Relaxed structures: Sr2NBr

In Sr2NBr, one N atom in 7 was replaced by C or O. All runs used one cell of 28 atoms, in which the atoms and the lattice relaxed.

Sr2NBr (R-3m), relaxed in r2SCAN (VASP):
{"group": "R-3m", "cell": {"a": 3.937, "c": 21.999}, "sites": [["Br", "3a", 0, 0, 0], ["N", "3b", 0, 0, 0.5], ["Sr", "6c", 0, 0, 0.2273]]}

Sr2NBr (R-3m), relaxed in PBE (Quantum ESPRESSO):
{"group": "R-3m", "cell": {"a": 3.95, "c": 22.189}, "sites": [["Br", "3a", 0, 0, 0], ["N", "3b", 0, 0, 0.5], ["Sr", "6c", 0, 0, 0.227]]}

C substituting for N in Sr2NBr (R-3m), 1 in 7, spin-polarized, relaxed in r2SCAN (VASP):
{"group": "R-3", "cell": {"a": 10.505, "c": 21.954}, "sites": [["Br", "3b", 0, 0, 0.5], ["Br", "18f", 0.0496, 0.2371, 0.1658], ["C", "3a", 0, 0, 0], ["N", "18f", 0.0443, 0.2346, 0.6665], ["Sr", "6c", 0, 0, 0.2729], ["Sr", "18f", 0.0467, 0.2374, 0.3943], ["Sr", "18f", 0.0501, 0.247, 0.9392]]}

C substituting for N in Sr2NBr (R-3m), 1 in 7, spin-polarized, relaxed in PBE (Quantum ESPRESSO):
{"group": "R-3", "cell": {"a": 10.537, "c": 22.146}, "sites": [["Br", "3b", 0, 0, 0.5], ["Br", "18f", 0.0494, 0.2371, 0.1658], ["C", "3a", 0, 0, 0], ["N", "18f", 0.0444, 0.2346, 0.6665], ["Sr", "6c", 0, 0, 0.2733], ["Sr", "18f", 0.0468, 0.2375, 0.394], ["Sr", "18f", 0.0499, 0.2468, 0.9396]]}

O substituting for N in Sr2NBr (R-3m), 1 in 7, spin-polarized, relaxed in r2SCAN (VASP):
{"group": "R-3", "cell": {"a": 10.389, "c": 21.872}, "sites": [["Br", "3b", 0, 0, 0.5], ["Br", "18f", 0.0467, 0.2367, 0.1664], ["N", "18f", 0.0513, 0.2425, 0.6667], ["O", "3a", 0, 0, 0], ["Sr", "6c", 0, 0, 0.2726], ["Sr", "18f", 0.048, 0.2412, 0.9385], ["Sr", "18f", 0.048, 0.2386, 0.3949]]}

O substituting for N in Sr2NBr (R-3m), 1 in 7, spin-polarized, relaxed in PBE (Quantum ESPRESSO):
{"group": "R-3", "cell": {"a": 10.426, "c": 22.056}, "sites": [["Br", "3a", 0, 0, 0], ["Br", "18f", 0.0466, 0.81, 0.6663], ["N", "18f", 0.0514, 0.8088, 0.1667], ["O", "3b", 0, 0, 0.5], ["Sr", "6c", 0, 0, 0.2271], ["Sr", "18f", 0.0478, 0.8093, 0.8946], ["Sr", "18f", 0.0481, 0.8063, 0.4389]]}
